Relaxed structures: TiMo2Al

Films of TiMo2Al with (110) faces were cut to different thicknesses. Each has the bulk's composition, and bare surfaces. The in-plane lattice was held at the bulk's, and all atoms relaxed.

The (110) surface of TiMo2Al (F-43m), 4.4 Å film, relaxed in r2SCAN:
8
Lattice="6.2832 0 0 0 4.4429 0 0 0 15.2076" pbc="T T F"
Al 1.448 0 6.227
Mo 4.847 0 6.541
Ti 3.054 2.221 6.602
Mo 0.076 2.221 6.82
Mo 3.218 0 8.388
Ti 6.195 0 8.606
Mo 1.705 2.221 8.667
Al 4.589 2.221 8.981

The (110) surface of TiMo2Al (F-43m), 4.4 Å film, relaxed in PBEsol:
8
Lattice="6.2433 0 0 0 4.4146 0 0 0 15.2076" pbc="T T F"
Al 1.436 0 6.207
Mo 4.819 0 6.557
Ti 3.061 2.207 6.606
Mo 0.048 2.207 6.819
Mo 3.17 0 8.389
Ti 6.183 0 8.601
Mo 1.698 2.207 8.65
Al 4.558 2.207 9

The (110) surface of TiMo2Al (F-43m), 4.4 Å film, relaxed in r2SCAN+rVV10:
8
Lattice="6.27 0 0 0 4.4335 0 0 0 15.2076" pbc="T T F"
Al 1.448 0 6.213
Mo 4.833 0 6.534
Ti 3.058 2.217 6.604
Mo 0.066 2.217 6.814
Mo 3.201 0 8.393
Ti 6.193 0 8.604
Mo 1.698 2.217 8.673
Al 4.583 2.217 8.995

The (110) surface of TiMo2Al (F-43m), 6.6 Å film, relaxed in r2SCAN:
12
Lattice="6.2832 0 0 0 4.4429 0 0 0 17.4153" pbc="T T F"
Ti 3.215 2.221 6.394
Al 1.535 0 6.455
Mo 6.214 2.221 6.538
Mo 4.773 0 6.645
Mo 3.115 0 8.708
Ti 6.265 0 8.708
Mo 1.611 2.221 8.708
Al 4.658 2.221 8.708
Mo 4.773 0 10.77
Mo 6.214 2.221 10.877
Al 1.535 0 10.96
Ti 3.215 2.221 11.021

The (110) surface of TiMo2Al (F-43m), 6.6 Å film, relaxed in PBEsol:
12
Lattice="6.2433 0 0 0 4.4146 0 0 0 17.4153" pbc="T T F"
Ti 3.208 2.207 6.407
Al 1.525 0 6.454
Mo 6.166 2.207 6.554
Mo 4.74 0 6.665
Mo 3.087 0 8.708
Ti 6.237 0 8.708
Mo 1.596 2.207 8.708
Al 4.627 2.207 8.708
Mo 4.74 0 10.75
Mo 6.166 2.207 10.861
Al 1.525 0 10.962
Ti 3.208 2.207 11.008

The (110) surface of TiMo2Al (F-43m), 6.6 Å film, relaxed in r2SCAN+rVV10:
12
Lattice="6.27 0 0 0 4.4335 0 0 0 17.4153" pbc="T T F"
Ti 3.208 2.217 6.396
Al 1.532 0 6.452
Mo 6.201 2.217 6.541
Mo 4.762 0 6.646
Mo 3.107 0 8.708
Ti 6.255 0 8.708
Mo 1.607 2.217 8.708
Al 4.648 2.217 8.708
Mo 4.762 0 10.769
Mo 6.201 2.217 10.874
Al 1.532 0 10.963
Ti 3.208 2.217 11.02

The (110) surface of TiMo2Al (F-43m), 8.8 Å film, relaxed in r2SCAN:
16
Lattice="6.2832 0 0 0 4.4429 0 0 0 19.6229" pbc="T T F"
Al 1.536 0 6.416
Ti 3.221 2.221 6.402
Mo 4.751 0 6.647
Mo 6.236 2.221 6.617
Mo 3.132 0 8.658
Ti 6.259 0 8.676
Mo 1.614 2.221 8.678
Al 4.668 2.221 8.755
Al 1.526 0 10.868
Mo 4.755 0 10.945
Ti 3.117 2.221 10.947
Mo 6.274 2.221 10.965
Mo 3.094 0 13.006
Mo 1.609 2.221 12.976
Ti 0.08 0 13.221
Al 4.677 2.221 13.207

The (110) surface of TiMo2Al (F-43m), 8.8 Å film, relaxed in PBEsol:
16
Lattice="6.2433 0 0 0 4.4146 0 0 0 19.6229" pbc="T T F"
Al 1.525 0 6.416
Ti 3.212 2.207 6.426
Mo 6.191 2.207 6.643
Mo 4.716 0 6.667
Mo 3.108 0 8.663
Ti 6.225 0 8.677
Mo 1.603 2.207 8.686
Al 4.636 2.207 8.77
Al 1.515 0 10.853
Mo 4.724 0 10.937
Ti 3.104 2.207 10.946
Mo 6.23 2.207 10.96
Mo 3.069 0 12.98
Mo 1.594 2.207 12.956
Ti 0.09 0 13.197
Al 4.647 2.207 13.207

The (110) surface of TiMo2Al (F-43m), 8.8 Å film, relaxed in r2SCAN+rVV10:
16
Lattice="6.27 0 0 0 4.4335 0 0 0 19.6229" pbc="T T F"
Al 1.533 0 6.413
Ti 3.215 2.217 6.407
Mo 4.74 0 6.646
Mo 6.222 2.217 6.621
Mo 3.125 0 8.66
Ti 6.248 0 8.675
Mo 1.609 2.217 8.682
Al 4.659 2.217 8.758
Al 1.524 0 10.865
Mo 4.744 0 10.941
Ti 3.113 2.217 10.947
Mo 6.26 2.217 10.963
Mo 3.087 0 13.002
Mo 1.605 2.217 12.977
Ti 0.08 0 13.216
Al 4.668 2.217 13.21

The (110) surface of TiMo2Al (F-43m), 11.0 Å film, relaxed in r2SCAN:
20
Lattice="6.2832 0 0 0 4.4429 0 0 0 21.8306" pbc="T T F"
Al 1.549 0 6.418
Ti 3.235 2.221 6.383
Mo 4.757 0 6.632
Mo 6.233 2.221 6.593
Mo 3.129 0 8.683
Ti 6.271 0 8.669
Mo 1.6 2.221 8.662
Al 4.675 2.221 8.729
Al 1.548 0 10.915
Mo 4.719 0 10.915
Mo 0.005 2.221 10.915
Ti 3.084 2.221 10.915
Mo 3.129 0 13.147
Al 4.675 2.221 13.102
Ti 6.271 0 13.162
Mo 1.6 2.221 13.168
Mo 4.757 0 15.198
Mo 6.233 2.221 15.237
Al 1.549 0 15.413
Ti 3.235 2.221 15.447

The (110) surface of TiMo2Al (F-43m), 11.0 Å film, relaxed in PBEsol:
20
Lattice="6.2433 0 0 0 4.4146 0 0 0 21.8306" pbc="T T F"
Al 1.538 0 6.423
Ti 3.227 2.207 6.414
Mo 6.188 2.207 6.623
Mo 4.726 0 6.664
Mo 3.103 0 8.693
Ti 6.239 0 8.678
Mo 1.59 2.207 8.673
Al 4.644 2.207 8.751
Al 1.537 0 10.915
Mo 4.689 0 10.915
Mo 0.005 2.207 10.915
Ti 3.059 2.207 10.915
Mo 3.103 0 13.137
Al 4.644 2.207 13.079
Ti 6.239 0 13.152
Mo 1.59 2.207 13.157
Mo 4.726 0 15.167
Mo 6.188 2.207 15.207
Al 1.538 0 15.407
Ti 3.227 2.207 15.417

The (110) surface of TiMo2Al (F-43m), 11.0 Å film, relaxed in r2SCAN+rVV10:
20
Lattice="6.27 0 0 0 4.4335 0 0 0 21.8306" pbc="T T F"
Al 1.546 0 6.418
Ti 3.228 2.217 6.389
Mo 4.747 0 6.636
Mo 6.221 2.217 6.599
Mo 3.121 0 8.688
Ti 6.26 0 8.673
Mo 1.597 2.217 8.667
Al 4.665 2.217 8.732
Al 1.545 0 10.915
Mo 4.708 0 10.915
Mo 0.003 2.217 10.915
Ti 3.08 2.217 10.915
Mo 3.121 0 13.143
Al 4.665 2.217 13.098
Ti 6.26 0 13.158
Mo 1.597 2.217 13.163
Mo 4.747 0 15.194
Mo 6.221 2.217 15.231
Al 1.546 0 15.413
Ti 3.228 2.217 15.442
